Relaxed structures: NaIO2F2

In NaIO2F2, every F atom was replaced by H, Cl or Br. Each began in the structure of NaIO2F2, and the atoms and the lattice relaxed within its symmetry.

NaIO2F2 (Cmcm), relaxed in PBEsol (Quantum ESPRESSO):
{"group": "Cmcm", "cell": {"a": 7.105, "b": 7.395, "c": 7.183}, "sites": [["F", "8g", 0.2112, 0.0294, 0.25], ["I", "4c", 0, 0.4679, 0.75], ["Na", "4a", 0, 0, 0], ["O", "8f", 0, 0.3142, 0.5555]]}

NaIO2F2 (Cmcm), relaxed in vdW-DF2 (SIESTA):
{"group": "Cmcm", "cell": {"a": 7.136, "b": 7.448, "c": 7.314}, "sites": [["F", "8g", 0.1965, 0.0311, 0.25], ["I", "4c", 0, 0.4631, 0.75], ["Na", "4a", 0, 0, 0], ["O", "8f", 0, 0.3078, 0.5463]]}

NaIO2H2 (Cmcm), relaxed in vdW-DF2 (SIESTA):
{"group": "Cmcm", "cell": {"a": 6.633, "b": 7.242, "c": 7.465}, "sites": [["H", "8g", 0.2157, 0.0527, 0.25], ["I", "4c", 0, 0.4742, 0.75], ["Na", "4a", 0, 0, 0], ["O", "8f", 0, 0.3067, 0.5452]]}

NaIO2Cl2 (Cmcm), relaxed in vdW-DF2 (SIESTA):
{"group": "Cmcm", "cell": {"a": 9.165, "b": 7.485, "c": 7.693}, "sites": [["Cl", "8g", 0.2032, 0.0682, 0.25], ["I", "4c", 0, 0.4526, 0.75], ["Na", "4a", 0, 0, 0], ["O", "8f", 0, 0.3061, 0.5497]]}

NaIO2H2 (Cmcm), held on the lattice of NaIO2F2, relaxed in PBEsol (Quantum ESPRESSO):
{"group": "Cmcm", "cell": {"a": 7.106, "b": 7.394, "c": 7.183}, "sites": [["H", "8g", 0.2401, 0.0567, 0.25], ["I", "4c", 0, 0.4707, 0.75], ["Na", "4a", 0, 0, 0], ["O", "8f", 0, 0.3126, 0.549]]}

NaIO2H2 (Cmcm), held on the lattice of NaIO2F2, relaxed in vdW-DF2 (SIESTA):
{"group": "Cmcm", "cell": {"a": 7.137, "b": 7.449, "c": 7.314}, "sites": [["H", "8g", 0.2319, 0.0556, 0.25], ["I", "4c", 0, 0.4667, 0.75], ["Na", "4a", 0, 0, 0], ["O", "8f", 0, 0.3045, 0.5399]]}
